Ca2AgCuP2 (P-6m2)

This crystal was derived from Ca2AuCuP2 (P-6m2) by replacing Au by Ag.

Method
Our DFT code relaxed the cell in r2SCAN, with our DFT code's soft PAW datasets, plane waves to 500 eV, Gaussian smearing of 0.1 eV. A copy was also relaxed with the hybrid HSE06 (our DFT code) and PBEsol (our DFT code).

Computing times, on virtual CPUs of a shared AMD EPYC server
Method | k-points | One run
r2SCAN (our DFT code) | 10×10×5 | 39 s on 1 CPU
PBEsol (our DFT code) | 10×10×5 | 28 s on 1 CPU
HSE06 (our DFT code) | 8×8×4 | 49 s on 4 CPUs
One run is the wall time to compute the 6-atom cell from scratch, at fixed geometry with those k-points, plus any analysis of its bands, orbitals and charges, which differs between methods.

The formation energy's elemental references include orthorhombic P. The density of states is a broadened average over interpolated bands, and can be 20% or more from the value at the Fermi level itself.

Structure
The crystal is hexagonal (P-6m2). Its primitive cell in JSON:
{"lattice_angstrom": [[2.0915, 0.0, 3.6226], [-4.183, 0.0, 0.0], [0.0, -7.7926, 0.0]], "species": ["P", "P", "Ca", "Ca", "Cu", "Ag"], "fractional": [[0.3333, 0.6667, 0.5], [0.6667, 0.3333, 0.0], [0.0, 0.0, 0.2465], [0.0, 0.0, 0.7535], [0.3333, 0.6667, 0.0], [0.6667, 0.3333, 0.5]]}

Stability
At 0 K, r2SCAN finds no imaginary vibration at the zone centre.

Properties
Band gap (eV): r2SCAN gives 0.19, HSE06 gives 0.68, PBEsol gives 0.00
Formation energy (eV/atom): r2SCAN gives −0.889, HSE06 gives −0.854, PBEsol gives −0.809
Volume per atom (Å³): r2SCAN gives 19.68, HSE06 gives 19.89, PBEsol gives 19.10
Bulk modulus (GPa): HSE06 gives 70, PBEsol gives 74
Density of states at E_F (states/eV per atom): PBEsol gives 0.15
Shear modulus (GPa): HSE06 gives 43, PBEsol gives 45

VdW-DF2 in the program VASP disagrees on the volume per atom, giving 21.40 Å³. r2SCAN+SOC in our DFT code has no result, as its electronic state failed the program's own checks.